Computed properties of Hg3ZnSe2Te2 (Pmm2)

The starting structure is that of HgTe (F-43m), with 1/2 of the Te replaced by Se and 1/4 of the Hg replaced by Zn in one ordered arrangement.

Our DFT code relaxed the cell in PBEsol, with our DFT code's soft PAW datasets, plane waves to 420 eV, Gaussian smearing of 0.02 eV. That geometry also served for the hybrid HSE06 (VASP).

Computing times, on virtual CPUs of a shared AMD EPYC server
Method | k-points | One run
PBEsol (our DFT code) | 6×3×4 | 48 s on 1 CPU
r2SCAN (our DFT code) | 6×3×4 | 66 s on 1 CPU
HSE06 (VASP) | 3×2×2 | not given
HSEsol (VASP) | 3×2×2 | not given
One run is the wall time to compute the 8-atom cell from scratch, at fixed geometry with those k-points, plus any analysis of its bands, orbitals and charges, which differs between methods.

Spin-orbit coupling is left out of the properties listed below, though the crystal holds Hg and Te. For the thermal conductivity, force constants were fitted to randomly displaced supercells, with k-meshes of their own, for the phonons' Boltzmann equation with three-phonon, four-phonon and isotope scattering. The crystal is perfect, ordered and at its 0 K volume, and conduction and scattering by electrons are left out. With r2SCAN or PBEsol, half of about 90 measured crystals came within a fifth and nine in ten within a factor of 2, not counting the softest and most anharmonic, for which no value is given. Heat that tunnels between modes is added, by Wigner's formula. Where a gap was too narrow for Born charges, long-range dipole forces are left out, which in tests changed a value by up to about 10%. A random alloy can conduct several times less than an ordered one, and tens of times less if its masses differ widely. A learned potential lacks long-range dipole forces, and is typically 10 to 25% from DFT.

data_Hg3ZnSe2Te2
_symmetry_space_group_name_H-M 'Pmm2'
_symmetry_Int_Tables_number 25
_cell_length_a 4.368
_cell_length_b 8.817
_cell_length_c 6.197
_cell_angle_alpha 90
_cell_angle_beta 90
_cell_angle_gamma 90
loop_
_atom_site_label
_atom_site_fract_x
_atom_site_fract_y
_atom_site_fract_z
Zn1 0 0 0.9836
Se1 0.5 0.5 0.7397
Se2 0.5 0 0.7811
Te1 0 0.2374 0.2369
Hg1 0 0.5 0.987
Hg2 0.5 0.2405 0.5174

At 0 K, PBEsol finds no imaginary vibration at the zone centre.

Property | PBEsol | HSE06
Band gap (eV) | 0.00 | 0.30
Formation energy (eV/atom) | −0.242 | n/a
Volume per atom (Å³) | 29.84 | n/a
Mean lattice thermal conductivity at 300 K (W/(m K)) | 0.852 | n/a

It has no band gap in PBEsol. r2SCAN in our DFT code disagrees on the mean lattice thermal conductivity at 300 K, giving 0.487 W/(m K).